Relaxed structures from a DFT study of Si on O's site in Al2O3 (R-3c)

They can include metastable forms and reference structures, such as a clean host or a free molecule. Learned potentials proposed many of the starting structures, and made any amorphous part.

A periodic cell (Al76O113Si, charge +1, atomic moments summing to 0.6 μB), relaxed in r2SCAN:
190
Lattice="7.1392 9.6176 4.3319 11.8987 -1.3739 -4.3319 -4.7595 10.9915 -4.3319" pbc="T T T"
O 7.923 10.957 -7.765
O 7.838 8.104 -7.622
O 5.393 9.724 -7.618
Al 6.992 9.646 -6.878
Al 4.72 11.008 -6.261
Al 7.158 6.872 -6.249
Si 9.152 9.729 -6.018
Al 10.026 11.707 -5.859
O 8.798 4.206 -5.4
O 6.224 5.5 -5.403
O 10.99 5.491 -5.406
O 8.8 6.687 -5.385
O 4.03 6.752 -5.414
O 11.284 8.339 -5.366
O 1.658 8.353 -5.413
O 6.403 8.359 -5.426
O 3.835 9.617 -5.416
O 1.644 10.879 -5.402
O 6.409 10.865 -5.438
O 11.519 10.956 -5.357
O 4.025 12.48 -5.403
O 8.71 12.739 -5.391
O 10.979 13.647 -5.422
O 6.202 13.747 -5.409
O 8.797 15.098 -5.438
Al 7.144 4.125 -4.556
Al 11.905 4.13 -4.578
Al 0.015 8.235 -4.57
Al 4.743 8.232 -4.576
Al 2.378 12.361 -4.563
Al 7.117 12.362 -4.582
Al 9.518 16.527 -4.569
Al 9.608 8.083 -4.463
Al 12.086 12.42 -4.446
Al -2.392 9.529 -4.156
Al 11.848 1.393 -4.129
Al 9.512 5.441 -4.079
Al 4.767 5.494 -4.081
Al 2.392 9.617 -4.093
Al 7.081 9.572 -4.093
Al 4.761 13.741 -4.083
Al 11.874 17.837 -4.116
Al 11.977 9.625 -4.043
Al 9.493 13.804 -4.048
O 10.221 1.261 -3.251
O 12.59 2.886 -3.272
O 12.631 5.393 -3.252
O 5.499 6.982 -3.251
O 3.31 8.239 -3.253
O 8.08 8.24 -3.255
O 0.746 9.494 -3.25
O 3.121 11.103 -3.251
O 7.909 11.063 -3.343
O 5.697 12.354 -3.255
O 10.45 12.353 -3.296
O 12.815 16.487 -3.25
O 10.239 17.748 -3.251
O 8.036 0.007 -3.24
O 7.862 2.858 -3.227
O 5.678 4.123 -3.237
O 10.436 4.114 -3.234
O 3.117 5.378 -3.249
O 7.868 5.374 -3.235
O 10.265 6.928 -3.207
O 0.744 6.976 -3.245
O -1.449 8.222 -3.24
O 12.852 8.24 -3.223
O 5.478 9.5 -3.249
O 10.304 9.488 -3.225
O -1.698 10.934 -3.165
O 12.68 11.117 -3.174
O 0.926 12.359 -3.241
O 3.115 13.625 -3.24
O 7.861 13.635 -3.215
O 12.679 13.647 -3.216
O -1.654 13.699 -3.22
O 5.492 15.224 -3.243
O 10.265 15.234 -3.247
O 15.027 15.231 -3.236
O 8.064 16.486 -3.239
Al 14.192 2.919 -2.464
Al 9.509 2.745 -2.396
Al 4.75 2.752 -2.394
Al -2.362 6.854 -2.39
Al 2.397 6.862 -2.412
Al 7.145 6.862 -2.4
Al 11.925 6.868 -2.381
Al 0.091 10.96 -2.37
Al 4.767 10.989 -2.401
Al 9.534 10.977 -2.42
Al 14.321 10.991 -2.369
Al 2.4 15.115 -2.399
Al 7.137 15.119 -2.39
Al 11.913 15.125 -2.388
Al 9.507 19.235 -2.403
Al 4.744 0.004 -1.899
Al 2.379 4.119 -1.929
Al 7.136 4.114 -1.914
Al 11.864 4.145 -1.914
Al 0.03 8.221 -1.927
Al 4.77 8.237 -1.926
Al 9.53 8.246 -1.88
Al 14.282 8.253 -1.921
Al 2.416 12.369 -1.911
Al 7.144 12.378 -1.923
Al 11.921 12.354 -1.862
Al 16.669 12.36 -1.926
Al 0.017 16.473 -1.934
Al 4.775 16.485 -1.928
Al 9.518 16.488 -1.92
O 6.207 2.741 -1.07
O 1.452 2.762 -1.092
O -0.731 4.019 -1.088
O 4.03 4.009 -1.076
O 8.786 4.01 -1.07
O 1.661 5.607 -1.082
O 6.417 5.603 -1.078
O 11.169 5.614 -1.066
O 15.933 5.585 -1.084
O 3.852 6.865 -1.091
O 8.601 6.868 -1.077
O 13.356 6.89 -1.072
O 1.679 8.126 -1.085
O 6.423 8.128 -1.092
O 11.177 8.131 -1.066
O 15.917 8.117 -1.095
O 4.061 9.723 -1.082
O 8.793 9.731 -1.09
O 13.557 9.732 -1.058
O 1.549 10.964 -1.075
O 6.243 10.987 -1.103
O 10.982 10.989 -1.073
O 15.735 10.997 -1.075
O 8.801 12.247 -1.107
O 4.061 12.254 -1.082
O 11.173 13.845 -1.086
O 1.742 13.876 -1.053
O 6.418 13.854 -1.076
O 3.872 15.126 -1.071
O 8.607 15.114 -1.079
O 1.652 16.368 -1.074
O 6.421 16.375 -1.079
O 4.021 17.952 -1.097
O 6.217 19.216 -1.078
O 3.993 1.467 -1.011
O 13.561 12.26 -1.044
Al 16.631 9.612 -0.263
Al 2.3 1.377 -0.176
Al 4.77 5.498 -0.249
Al 9.517 5.493 -0.232
Al 2.425 9.604 -0.234
Al 7.143 9.614 -0.241
Al 11.906 9.614 -0.219
Al 4.781 13.737 -0.234
Al 9.52 13.736 -0.242
Al 2.36 17.854 -0.25
Al 4.763 2.75 0.236
Al 2.382 6.892 0.221
Al 7.144 6.867 0.243
Al 4.776 10.992 0.242
Al 9.523 10.99 0.241
Al 7.149 15.111 0.247
Al 11.898 6.871 0.259
Al 14.265 10.999 0.268
Al 2.455 15.134 0.256
O 5.493 4.226 1.097
O 3.315 5.529 1.072
O 8.064 5.494 1.086
O 5.497 6.751 1.083
O 10.248 6.757 1.088
O 3.121 8.351 1.078
O 7.872 8.352 1.076
O 12.619 8.355 1.099
O 5.689 9.609 1.068
O 10.441 9.621 1.089
O 3.133 10.882 1.098
O 7.877 10.877 1.076
O 12.612 10.883 1.111
O 5.5 12.48 1.071
O 10.25 12.472 1.084
O 3.325 13.742 1.1
O 8.069 13.734 1.076
O 5.504 15 1.092
Al 4.767 8.242 1.913
Al 9.517 8.248 1.907
Al 7.144 12.36 1.912
Al 7.139 9.622 2.404
O 6.21 8.243 3.241
O 8.798 9.483 3.242
O 6.359 11.112 3.191

A periodic cell (Al76O113Si, charge +3, atomic moments summing to 0.5 μB), relaxed in r2SCAN:
190
Lattice="7.1392 9.6176 4.3319 11.8987 -1.3739 -4.3319 -4.7595 10.9915 -4.3319" pbc="T T T"
Al 7.161 9.627 -8.19
O 8.079 11.093 -7.699
O 7.911 8.085 -7.648
O 5.459 9.715 -7.634
Al 9.512 11.036 -6.352
Al 7.131 6.845 -6.293
Al 4.789 10.976 -6.272
O 8.785 4.234 -5.417
O 6.219 5.492 -5.419
O 10.961 5.497 -5.415
O 4.048 6.772 -5.416
O 8.767 6.784 -5.411
O 6.407 8.301 -5.449
O 1.653 8.365 -5.414
O 11.114 8.362 -5.411
O 3.865 9.619 -5.416
Si 7.457 9.617 -5.405
O 1.649 10.878 -5.418
O 6.41 10.935 -5.386
O 11.116 10.876 -5.421
O 8.773 12.448 -5.421
O 4.042 12.458 -5.413
O 6.217 13.735 -5.411
O 10.97 13.74 -5.423
O 8.793 14.996 -5.419
Al 7.133 4.115 -4.573
Al 11.9 4.148 -4.579
Al 0.014 8.234 -4.577
Al 4.787 8.259 -4.56
Al 2.382 12.358 -4.578
Al 11.885 12.363 -4.579
Al 9.504 16.483 -4.575
Al 9.51 8.195 -4.48
Al 7.135 12.388 -4.538
Al 11.877 1.474 -4.101
Al 4.761 5.507 -4.097
Al 9.517 5.465 -4.088
Al -2.314 9.577 -4.088
Al 2.368 9.616 -4.094
Al 11.871 9.613 -4.096
Al 4.757 13.729 -4.09
Al 9.526 13.754 -4.096
Al 11.842 17.821 -4.078
O 8.052 -0.004 -3.256
O 10.242 1.254 -3.267
O 12.64 2.886 -3.257
O 10.443 4.103 -3.255
O 3.112 5.404 -3.252
O 12.626 5.383 -3.255
O 0.721 6.987 -3.254
O -1.454 8.221 -3.25
O 0.704 9.512 -3.253
O 10.206 9.496 -3.254
O 12.6 11.099 -3.25
O 10.448 12.387 -3.251
O 12.632 13.624 -3.251
O -1.645 13.657 -3.273
O 10.256 15.237 -3.259
O 15.015 15.206 -3.256
O 8.066 16.493 -3.253
O 12.831 16.474 -3.277
O 7.861 2.842 -3.247
O 5.685 4.13 -3.246
O 7.875 5.35 -3.242
O 5.484 6.988 -3.234
O 10.248 6.952 -3.227
O 12.791 8.243 -3.249
O 3.294 8.252 -3.244
O 5.457 9.52 -3.198
O -1.689 11.113 -3.248
O 3.081 11.101 -3.246
O 7.911 11.15 -3.182
O 0.903 12.37 -3.248
O 5.69 12.374 -3.223
O 3.105 13.611 -3.244
O 7.878 13.641 -3.244
O 5.495 15.21 -3.244
O 10.229 17.754 -3.25
O 8.079 8.136 -3.131
Al 7.16 9.606 -2.645
Al 9.513 2.733 -2.402
Al 4.763 2.762 -2.408
Al 14.286 2.775 -2.411
Al 7.117 6.766 -2.397
Al 11.911 6.85 -2.407
Al -2.376 6.851 -2.404
Al 2.357 6.877 -2.417
Al -0.021 11 -2.407
Al 4.699 11.031 -2.42
Al 9.584 11.032 -2.411
Al 14.254 10.988 -2.404
Al 2.382 15.095 -2.401
Al 7.15 15.136 -2.412
Al 11.901 15.111 -2.41
Al 9.512 19.243 -2.402
Al 4.764 0.008 -1.928
Al 7.143 4.089 -1.922
Al 11.892 4.116 -1.925
Al 2.398 4.156 -1.942
Al 4.685 8.244 -1.922
Al 9.542 8.156 -1.878
Al 14.249 8.249 -1.929
Al -0.018 8.252 -1.925
Al 2.353 12.365 -1.926
Al 7.171 12.433 -1.911
Al 11.909 12.381 -1.926
Al 16.639 12.362 -1.928
Al 0.006 16.48 -1.926
Al 4.764 16.456 -1.926
Al 9.531 16.495 -1.921
O 6.432 8.245 -1.173
O 8.661 9.688 -1.186
O 6.305 10.903 -1.186
O 4.025 1.488 -1.097
O 6.214 2.743 -1.079
O 1.448 2.783 -1.142
O -0.738 3.995 -1.094
O 4.035 4.019 -1.082
O 8.786 3.994 -1.076
O 1.646 5.618 -1.092
O 6.405 5.621 -1.072
O 11.172 5.601 -1.085
O 15.952 5.619 -1.088
O 3.832 6.877 -1.074
O 13.352 6.868 -1.087
O 1.633 8.139 -1.091
O 11.162 8.131 -1.071
O 15.918 8.118 -1.11
O 4.013 9.745 -1.059
O 13.535 9.729 -1.079
O 1.425 10.995 -1.083
O 10.948 10.973 -1.086
O 15.729 10.986 -1.095
O 4.046 12.239 -1.08
O 13.541 12.248 -1.081
O 8.807 12.258 -1.053
O 1.641 13.841 -1.08
O 6.412 13.854 -1.072
O 11.172 13.856 -1.086
O 3.834 15.097 -1.075
O 8.599 15.124 -1.093
O 1.652 16.367 -1.093
O 6.41 16.377 -1.086
O 4.046 17.969 -1.114
O 6.191 19.255 -1.082
O 8.586 6.832 -1.025
Al 2.406 1.461 -0.289
Al 2.413 17.789 -0.256
Al 4.747 5.501 -0.238
Al 9.537 5.458 -0.227
Al 2.339 9.619 -0.24
Al 11.896 9.611 -0.236
Al 16.582 9.619 -0.246
Al 4.762 13.739 -0.238
Al 9.529 13.773 -0.243
Al 7.128 9.615 -0.128
Al 4.782 2.765 0.24
Al 2.369 6.873 0.231
Al 11.904 6.863 0.241
Al 14.257 10.993 0.247
Al 2.378 15.083 0.246
Al 7.137 15.125 0.234
Al 7.168 6.816 0.266
Al 4.693 10.987 0.251
Al 9.541 11.046 0.255
O 5.495 4.253 1.08
O 3.315 5.518 1.086
O 8.07 5.469 1.1
O 10.259 6.737 1.081
O 5.515 6.807 1.088
O 3.08 8.359 1.074
O 7.864 8.353 1.087
O 12.605 8.362 1.091
O 5.671 9.618 1.082
O 10.376 9.619 1.083
O 3.075 10.879 1.085
O 7.864 10.881 1.078
O 12.6 10.878 1.078
O 5.512 12.426 1.078
O 10.259 12.499 1.083
O 3.307 13.715 1.081
O 8.069 13.764 1.065
O 5.489 14.98 1.088
Al 4.695 8.246 1.914
Al 9.542 8.19 1.91
Al 7.166 12.419 1.901
Al 7.129 9.62 2.291
O 8.663 9.546 3.349
O 6.432 10.99 3.337
O 6.308 8.33 3.35

A periodic cell (Al76O113Si, charge +6), relaxed in r2SCAN:
190
Lattice="7.1392 9.6176 4.3319 11.8987 -1.3739 -4.3319 -4.7595 10.9915 -4.3319" pbc="T T T"
Al 7.242 9.74 -8.479
O 8.076 11.102 -7.631
O 5.617 9.623 -7.48
O 7.868 8.617 -7.142
Al 9.654 11.206 -6.41
Al 7.13 6.726 -6.188
Si 6.681 9.391 -6.192
Al 4.656 11.083 -6.245
O 6.45 10.814 -5.482
O 8.777 4.248 -5.424
O 6.198 5.441 -5.396
O 10.962 5.51 -5.411
O 4.028 6.752 -5.412
O 8.779 6.786 -5.397
O 1.666 8.374 -5.417
O 11.119 8.369 -5.415
O 3.888 9.626 -5.422
O 1.672 10.893 -5.425
O 11.138 10.903 -5.424
O 8.787 12.44 -5.437
O 4.019 12.502 -5.397
O 6.228 13.694 -5.428
O 10.972 13.746 -5.436
O 8.799 15.004 -5.417
O 6.322 8.144 -5.301
Al 7.129 4.087 -4.554
Al 11.908 4.163 -4.578
Al 0.03 8.24 -4.582
Al 7.16 12.319 -4.563
Al 2.367 12.383 -4.552
Al 11.903 12.389 -4.565
Al 9.51 16.486 -4.57
Al 4.679 8.21 -4.476
Al 9.624 8.068 -4.423
Al 11.89 1.512 -4.073
Al 9.515 5.42 -4.076
Al 4.746 5.479 -4.074
Al 2.35 9.645 -4.088
Al 11.892 9.634 -4.087
Al -2.223 9.656 -4.076
Al 4.778 13.739 -4.08
Al 9.53 13.755 -4.093
Al 11.854 17.787 -4.099
O 8.089 -0.025 -3.266
O 10.233 1.225 -3.263
O 12.651 2.908 -3.251
O 10.453 4.091 -3.253
O 3.098 5.407 -3.251
O 0.709 7.005 -3.255
O 8.081 8.195 -3.255
O 0.697 9.532 -3.258
O 10.204 9.486 -3.303
O 7.919 11.089 -3.267
O 5.702 12.336 -3.272
O 10.455 12.389 -3.26
O 7.881 13.619 -3.26
O -1.629 13.736 -3.319
O 10.269 15.244 -3.271
O 12.893 16.502 -3.255
O 7.869 2.841 -3.244
O 5.691 4.123 -3.236
O 7.872 5.357 -3.247
O 12.627 5.388 -3.248
O 10.256 6.909 -3.191
O 5.448 6.966 -3.203
O -1.47 8.27 -3.229
O 3.262 8.265 -3.234
O 12.791 8.256 -3.241
O 5.423 9.516 -3.212
O 3.076 11.116 -3.245
O 12.608 11.111 -3.246
O -1.668 11.182 -3.221
O 0.91 12.398 -3.245
O 3.123 13.627 -3.232
O 12.643 13.642 -3.249
O 5.501 15.219 -3.241
O 15.03 15.306 -3.247
O 8.08 16.497 -3.248
O 10.263 17.757 -3.248
Al 7.123 9.6 -2.694
Al 4.762 2.77 -2.417
Al 9.515 2.763 -2.396
Al 14.291 2.853 -2.417
Al 7.117 6.791 -2.425
Al 11.933 6.849 -2.387
Al -2.345 6.866 -2.4
Al 2.346 6.877 -2.414
Al 0.018 11.018 -2.396
Al 4.694 11.032 -2.423
Al 9.579 11.025 -2.437
Al 14.255 11.005 -2.407
Al 2.394 15.101 -2.408
Al 7.155 15.127 -2.423
Al 11.884 15.099 -2.394
Al 9.505 19.222 -2.403
Al 4.787 0.027 -1.936
Al 7.145 4.11 -1.91
Al 11.892 4.117 -1.91
Al 2.401 4.171 -1.95
Al 9.548 8.174 -1.866
Al -0.002 8.261 -1.928
Al 4.677 8.255 -1.898
Al 14.253 8.263 -1.917
Al 2.368 12.383 -1.914
Al 7.17 12.434 -1.935
Al 11.902 12.375 -1.919
Al 16.645 12.386 -1.941
Al 0.009 16.478 -1.949
Al 4.775 16.475 -1.909
Al 9.524 16.486 -1.921
O 6.452 8.267 -1.223
O 8.675 9.691 -1.21
O 6.31 10.909 -1.216
O 4.046 1.504 -1.102
O 1.43 2.786 -1.134
O 6.224 2.76 -1.075
O -0.739 3.987 -1.086
O 4.04 4.035 -1.095
O 8.8 4.011 -1.076
O 1.645 5.626 -1.092
O 6.416 5.643 -1.07
O 11.186 5.602 -1.064
O 15.993 5.635 -1.097
O 3.824 6.897 -1.06
O 13.372 6.877 -1.076
O 11.169 8.131 -1.066
O 15.992 8.121 -1.067
O 1.632 8.151 -1.085
O 13.556 9.732 -1.062
O 1.431 11.009 -1.078
O 10.948 10.962 -1.099
O 15.72 11.023 -1.106
O 8.799 12.246 -1.079
O 13.536 12.243 -1.077
O 4.057 12.251 -1.08
O 11.161 13.847 -1.085
O 1.654 13.855 -1.075
O 6.409 13.857 -1.087
O 3.835 15.135 -1.054
O 8.59 15.123 -1.1
O 1.64 16.351 -1.103
O 6.41 16.396 -1.078
O 6.203 19.282 -1.081
O 8.587 6.854 -1.05
O 4.013 9.756 -1.049
O 4.028 18.053 -1.009
Al 2.444 1.522 -0.313
Al 4.75 5.519 -0.258
Al 16.561 9.697 -0.294
Al 9.516 13.767 -0.258
Al 2.37 17.725 -0.297
Al 9.544 5.47 -0.228
Al 2.336 9.631 -0.236
Al 7.143 9.63 -0.186
Al 11.901 9.612 -0.241
Al 4.771 13.754 -0.247
Al 4.818 2.804 0.22
Al 2.358 6.889 0.226
Al 4.69 11.003 0.247
Al 14.241 11.004 0.245
Al 9.551 11.052 0.236
Al 2.385 15.075 0.248
Al 7.14 15.138 0.223
Al 7.181 6.814 0.253
Al 11.911 6.864 0.254
O 5.51 4.28 1.071
O 8.084 5.501 1.126
O 3.331 5.556 1.083
O 10.256 6.746 1.104
O 5.538 6.835 1.09
O 3.062 8.379 1.082
O 7.884 8.359 1.072
O 12.612 8.365 1.094
O 5.672 9.603 1.066
O 10.381 9.632 1.084
O 3.088 10.885 1.107
O 7.859 10.889 1.064
O 12.606 10.881 1.079
O 5.516 12.43 1.085
O 10.25 12.501 1.082
O 3.315 13.735 1.082
O 8.071 13.777 1.055
O 5.495 14.995 1.087
Al 4.659 8.243 1.856
Al 9.567 8.208 1.897
Al 7.176 12.452 1.874
Al 7.129 9.61 2.188
O 8.683 9.587 3.368
O 6.427 10.944 3.361
O 6.437 8.368 3.457

A periodic cell (Al76O113Si, charge +5, atomic moments summing to 0.5 μB), relaxed in r2SCAN:
190
Lattice="7.1392 9.6176 4.3319 11.8987 -1.3739 -4.3319 -4.7595 10.9915 -4.3319" pbc="T T T"
Al 7.131 9.626 -8.122
O 7.915 8.126 -7.578
O 5.432 9.712 -7.61
O 8.084 11.04 -7.587
Al 9.581 11.116 -6.367
Al 7.136 6.889 -6.277
Al 4.76 10.982 -6.294
O 8.782 4.238 -5.419
O 6.214 5.512 -5.409
O 10.963 5.501 -5.409
O 4.016 6.738 -5.422
O 8.772 6.794 -5.402
O 6.361 8.321 -5.399
O 1.658 8.356 -5.412
O 11.145 8.354 -5.412
O 3.862 9.615 -5.409
O 1.653 10.88 -5.418
O 11.13 10.876 -5.411
O 6.412 10.965 -5.434
O 4.047 12.465 -5.409
O 8.785 12.451 -5.416
O 10.976 13.736 -5.427
O 6.212 13.755 -5.419
O 8.787 14.992 -5.416
Si 7.05 9.645 -4.708
Al 7.126 4.118 -4.584
Al 11.899 4.136 -4.583
Al 0.011 8.238 -4.581
Al 4.694 8.19 -4.592
Al 2.386 12.364 -4.584
Al 7.135 12.437 -4.594
Al 11.905 12.368 -4.576
Al 9.509 16.479 -4.581
Al 9.594 8.13 -4.494
Al 11.885 1.451 -4.068
Al 9.516 5.439 -4.095
Al 4.755 5.481 -4.098
Al -2.319 9.586 -4.063
Al 2.361 9.629 -4.104
Al 11.905 9.615 -4.098
Al 4.752 13.742 -4.096
Al 9.544 13.752 -4.101
Al 11.836 17.819 -4.07
O 5.677 9.6 -3.365
O 7.903 10.884 -3.393
O 8.042 -0.003 -3.254
O 10.238 1.255 -3.257
O 7.859 2.853 -3.25
O 10.445 4.1 -3.258
O 3.107 5.397 -3.258
O 7.873 5.365 -3.256
O 12.625 5.382 -3.259
O 0.73 6.985 -3.26
O 12.799 8.234 -3.256
O 7.972 8.266 -3.285
O 0.715 9.511 -3.255
O 10.211 9.464 -3.268
O 3.105 11.099 -3.256
O 10.444 12.371 -3.264
O 12.632 13.62 -3.25
O -1.639 13.676 -3.281
O 10.256 15.228 -3.263
O 8.062 16.479 -3.261
O 12.64 2.88 -3.247
O 5.685 4.132 -3.243
O 10.22 6.949 -3.212
O 5.466 7.003 -3.224
O -1.448 8.225 -3.242
O 3.334 8.276 -3.241
O -1.687 11.118 -3.202
O 12.605 11.095 -3.246
O 0.915 12.37 -3.248
O 5.725 12.366 -3.228
O 3.117 13.611 -3.239
O 7.884 13.58 -3.245
O 5.499 15.211 -3.25
O 15.014 15.222 -3.246
O 12.832 16.49 -3.249
O 10.222 17.745 -3.247
Al 9.602 11.008 -2.451
Al 9.507 2.739 -2.409
Al 4.763 2.76 -2.411
Al 14.29 2.806 -2.416
Al 7.116 6.77 -2.432
Al 11.928 6.845 -2.403
Al -2.376 6.853 -2.409
Al 2.353 6.861 -2.42
Al 0.002 10.995 -2.409
Al 4.711 11.049 -2.44
Al 14.259 10.989 -2.402
Al 2.389 15.096 -2.397
Al 7.142 15.139 -2.416
Al 11.905 15.106 -2.413
Al 9.502 19.235 -2.407
Al 7.172 9.597 -2.313
Al 4.766 0.008 -1.922
Al 2.396 4.147 -1.936
Al 7.14 4.097 -1.926
Al 11.89 4.128 -1.934
Al -0.002 8.239 -1.937
Al 4.67 8.178 -1.897
Al 9.593 8.166 -1.872
Al 14.25 8.247 -1.93
Al 2.367 12.371 -1.928
Al 11.91 12.371 -1.925
Al 16.644 12.363 -1.92
Al 7.133 12.482 -1.893
Al 0.015 16.482 -1.921
Al 4.766 16.462 -1.92
Al 9.51 16.48 -1.937
O 6.423 8.297 -1.18
O 8.653 9.652 -1.168
O 6.372 10.894 -1.197
O 4.028 1.486 -1.092
O 6.217 2.747 -1.081
O 1.446 2.768 -1.107
O -0.734 3.982 -1.087
O 4.037 4.014 -1.088
O 8.783 4.008 -1.083
O 1.643 5.61 -1.093
O 6.405 5.647 -1.08
O 11.168 5.611 -1.092
O 15.956 5.618 -1.087
O 3.824 6.851 -1.068
O 8.564 6.877 -1.08
O 13.357 6.863 -1.09
O 1.654 8.135 -1.105
O 11.184 8.132 -1.069
O 15.917 8.117 -1.109
O 4.079 9.741 -1.116
O 13.541 9.729 -1.083
O 1.447 10.992 -1.089
O 10.934 10.954 -1.095
O 15.73 10.984 -1.098
O 4.076 12.23 -1.082
O 8.78 12.205 -1.12
O 13.54 12.247 -1.082
O 1.654 13.843 -1.079
O 11.168 13.838 -1.089
O 6.396 13.87 -1.064
O 3.835 15.106 -1.074
O 8.588 15.101 -1.107
O 1.657 16.373 -1.09
O 6.413 16.381 -1.088
O 4.045 17.976 -1.094
O 6.191 19.261 -1.072
Al 2.413 1.447 -0.28
Al 2.358 9.611 -0.255
Al 9.522 13.757 -0.257
Al 4.75 5.487 -0.232
Al 9.535 5.469 -0.24
Al 11.91 9.61 -0.23
Al 16.574 9.617 -0.244
Al 4.752 13.752 -0.226
Al 2.413 17.792 -0.236
Al 7.133 9.617 0.004
Al 4.794 2.766 0.233
Al 2.367 6.869 0.232
Al 11.907 6.86 0.244
Al 14.256 10.999 0.247
Al 7.136 15.127 0.238
Al 7.169 6.8 0.279
Al 4.686 11 0.272
Al 9.556 11.037 0.261
Al 2.382 15.094 0.252
O 5.504 4.257 1.077
O 3.322 5.526 1.086
O 8.08 5.472 1.09
O 10.249 6.743 1.068
O 5.519 6.817 1.083
O 7.858 8.342 1.117
O 3.094 8.365 1.053
O 12.603 8.357 1.093
O 5.671 9.634 1.114
O 10.375 9.612 1.083
O 3.075 10.873 1.071
O 7.881 10.88 1.113
O 12.597 10.878 1.075
O 5.522 12.42 1.081
O 10.25 12.496 1.072
O 3.312 13.716 1.08
O 8.072 13.745 1.053
O 5.493 14.98 1.094
Al 4.692 8.242 1.923
Al 9.552 8.188 1.929
Al 7.169 12.424 1.92
Al 7.139 9.615 2.366
O 6.31 8.328 3.386
O 8.677 9.544 3.383
O 6.446 10.981 3.392

A periodic cell (Al32O47Si), relaxed in r2SCAN:
80
Lattice="-4.7595 -8.2436 0 -9.5189 0 0 -4.7595 -2.7479 -8.6638" pbc="T T T"
Al -7.15 -4.105 -8.453
Al -14.257 -8.213 -8.441
Al -9.539 -8.197 -8.446
Al -11.898 -4.096 -8.404
O -8.624 -9.542 -7.692
O -11.1 -2.594 -7.67
O -13.366 -9.601 -7.603
O -11.195 -8.33 -7.611
O -15.903 -8.229 -7.639
O -13.545 -6.716 -7.582
O -8.786 -6.718 -7.601
O -10.981 -5.467 -7.557
O -6.197 -5.441 -7.598
O -8.783 -4.223 -7.603
O -6.471 -2.609 -7.623
O -13.506 -4.132 -7.455
Al -4.893 -2.572 -6.775
Al -11.9 -6.867 -6.734
Al -7.132 -6.753 -6.749
Al -9.507 -2.761 -6.742
Al -16.461 -9.323 -6.372
Al -11.983 -9.593 -6.268
Al -9.504 -5.524 -6.273
Al -14.26 -5.441 -6.212
O -14.869 -9.663 -5.463
O -7.858 -8.027 -5.458
O -10.386 -9.67 -5.449
O -12.638 -8.138 -5.407
O -15.189 -6.851 -5.415
O -10.429 -6.891 -5.418
O -12.616 -5.718 -5.371
O -7.877 -5.606 -5.424
O -10.109 -4.082 -5.366
O -5.628 -4.074 -5.383
Si -12.609 -2.759 -5.429
O -8.063 -2.749 -5.417
Al -9.503 -8.3 -4.619
Al -14.265 -8.218 -4.559
Al -7.223 -4.148 -4.563
Al -11.699 -4.417 -4.457
Al -11.893 -6.989 -4.083
Al -7.141 -6.875 -4.098
Al -4.887 -2.921 -4.061
Al -9.506 -2.738 -4.092
O -3.995 -1.357 -3.368
O -6.222 -8.275 -3.275
O -8.785 -7.022 -3.251
O -10.958 -8.299 -3.234
O -13.546 -7.021 -3.231
O -11.145 -5.511 -3.191
O -6.436 -5.409 -3.222
O -8.606 -4.141 -3.228
O -11.1 -2.905 -3.166
O -6.468 -2.887 -3.211
O -8.785 -1.274 -3.23
O -3.864 -4.198 -3.14
Al -9.498 -5.53 -2.39
Al -4.78 -5.544 -2.387
Al -7.15 -1.393 -2.381
Al -2.381 -1.404 -2.431
Al -14.286 -8.261 -1.925
Al -9.535 -8.24 -1.933
Al -11.926 -4.121 -1.881
Al -7.152 -4.124 -1.907
O -12.632 -8.371 -1.088
O -7.881 -8.365 -1.126
O -10.246 -6.757 -1.086
O -5.516 -6.768 -1.111
O -12.826 -5.497 -1.084
O -8.071 -5.496 -1.084
O -10.246 -4.24 -1.082
O -5.514 -4.226 -1.058
O -3.113 -2.624 -1.081
O -10.433 -1.362 -1.063
O -5.674 -1.387 -1.106
O -7.882 -2.629 -1.042
Al -11.926 -6.874 -0.288
Al -7.153 -6.868 -0.263
Al -9.538 -2.757 -0.238
Al -4.767 -2.731 -0.244

A periodic cell (Al32O47Si), relaxed in r2SCAN:
80
Lattice="-4.7595 -8.2436 0 -9.5189 0 0 -4.7595 -2.7479 -8.6638" pbc="T T T"
Al -14.256 -8.21 -8.44
Al -9.532 -8.202 -8.431
Al -11.909 -4.087 -8.377
Al -7.141 -4.098 -8.432
O -8.605 -9.545 -7.658
O -13.36 -9.6 -7.602
O -11.19 -8.328 -7.601
O -15.9 -8.231 -7.638
O -13.547 -6.719 -7.584
O -8.784 -6.718 -7.597
O -6.197 -5.444 -7.589
O -8.78 -4.216 -7.599
O -11.114 -2.583 -7.638
O -6.449 -2.605 -7.6
O -10.98 -5.462 -7.549
O -13.524 -4.141 -7.459
Al -11.904 -6.868 -6.736
Al -7.126 -6.761 -6.744
Al -9.501 -2.751 -6.735
Al -4.851 -2.596 -6.721
Al -16.482 -9.349 -6.396
Al -11.969 -9.595 -6.264
Al -9.488 -5.524 -6.286
Al -14.266 -5.437 -6.219
O -14.863 -9.656 -5.465
O -7.856 -8.012 -5.464
O -10.384 -9.66 -5.435
O -12.633 -8.136 -5.403
O -10.432 -6.874 -5.411
O -15.186 -6.843 -5.411
O -12.623 -5.716 -5.386
O -7.874 -5.601 -5.421
O -10.093 -4.074 -5.388
O -5.629 -4.068 -5.377
O -8.059 -2.742 -5.407
Si -12.597 -2.648 -5.211
Al -9.5 -8.289 -4.62
Al -14.266 -8.211 -4.56
Al -11.656 -4.449 -4.553
Al -7.235 -4.146 -4.559
Al -11.898 -6.991 -4.076
Al -7.14 -6.87 -4.096
Al -9.505 -2.719 -4.081
Al -4.924 -2.95 -4.025
O -3.959 -1.368 -3.387
O -6.218 -8.26 -3.265
O -10.948 -8.295 -3.226
O -13.545 -7.01 -3.224
O -8.789 -7.019 -3.246
O -11.157 -5.487 -3.207
O -6.443 -5.402 -3.215
O -8.615 -4.136 -3.227
O -6.488 -2.881 -3.194
O -8.781 -1.258 -3.221
O -3.908 -4.183 -3.096
O -11.077 -2.866 -3.133
Al -9.507 -5.517 -2.387
Al -4.791 -5.543 -2.369
Al -7.152 -1.382 -2.365
Al -2.362 -1.386 -2.396
Al -14.28 -8.253 -1.917
Al -9.531 -8.226 -1.92
Al -11.936 -4.11 -1.909
Al -7.159 -4.12 -1.893
O -12.627 -8.362 -1.076
O -7.876 -8.354 -1.117
O -10.251 -6.751 -1.086
O -5.509 -6.765 -1.095
O -12.826 -5.494 -1.075
O -8.072 -5.495 -1.08
O -10.25 -4.236 -1.083
O -3.11 -2.614 -1.072
O -5.669 -1.377 -1.101
O -5.526 -4.224 -1.035
O -7.883 -2.62 -1.034
O -10.43 -1.344 -1.046
Al -11.921 -6.862 -0.285
Al -7.145 -6.863 -0.247
Al -9.539 -2.75 -0.234
Al -4.763 -2.726 -0.245
